Relaxed structures: WPd4

In WPd4, a fraction x of the Pd atoms was replaced by Au. Every composition used one cell of 5 atoms with 4 of these sites, and the atoms and the lattice relaxed.

WPd4 (I4/m), relaxed in LDA (GPAW):
{"group": "I4/m", "cell": {"a": 6.114, "c": 3.794}, "sites": [["Pd", "8h", 0.1022, 0.7052, 0.5], ["W", "2a", 0, 0, 0]]}

WPd3Au (Cm), relaxed in PBEsol (VASP):
{"group": "Cm", "cell": {"a": 8.745, "b": 3.867, "c": 6.207, "beta": 134.57}, "sites": [["Au", "2a", 0.2016, 0, 0.5998], ["Pd", "2a", 0.1037, 0.5, 0.8126], ["Pd", "2a", 0.2933, 0.5, 0.3956], ["Pd", "2a", 0.3957, 0, 0.1886], ["W", "2a", 0.0057, 0, 0.0034]]}

WPd2Au2 (Cm), relaxed in PBEsol (VASP):
{"group": "Cm", "cell": {"a": 8.924, "b": 3.868, "c": 6.313, "beta": 134.81}, "sites": [["Au", "2a", 0.106, 0.5, 0.8065], ["Au", "2a", 0.2962, 0.5, 0.4032], ["Pd", "2a", 0.2076, 0, 0.6008], ["Pd", "2a", 0.3921, 0, 0.1832], ["W", "2a", 0.4982, 0.5, 0.0062]]}

WPd2Au2 (Cm), relaxed in LDA (GPAW):
{"group": "Cm", "cell": {"a": 8.88, "b": 3.853, "c": 6.274, "beta": 134.77}, "sites": [["Au", "2a", 0.1059, 0.5, 0.806], ["Au", "2a", 0.296, 0.5, 0.4028], ["Pd", "2a", 0.2076, 0, 0.6011], ["Pd", "2a", 0.3927, 0, 0.183], ["W", "2a", 0.4977, 0.5, 0.007]]}

WPdAu3 (Cm), relaxed in PBEsol (VASP):
{"group": "Cm", "cell": {"a": 8.973, "b": 3.937, "c": 6.35, "beta": 134.43}, "sites": [["Au", "2a", 0.1044, 0.5, 0.4031], ["Au", "2a", 0.2958, 0.5, 0.1871], ["Au", "2a", 0.3939, 0, 0.5984], ["Pd", "2a", 0.2098, 0, 0.8194], ["W", "2a", 0.496, 0.5, 0.9921]]}

WAu4 (I4/m), relaxed in PBEsol (VASP):
{"group": "I4/m", "cell": {"a": 6.353, "c": 4.111}, "sites": [["Au", "8h", 0.1059, 0.7046, 0.5], ["W", "2a", 0, 0, 0]]}
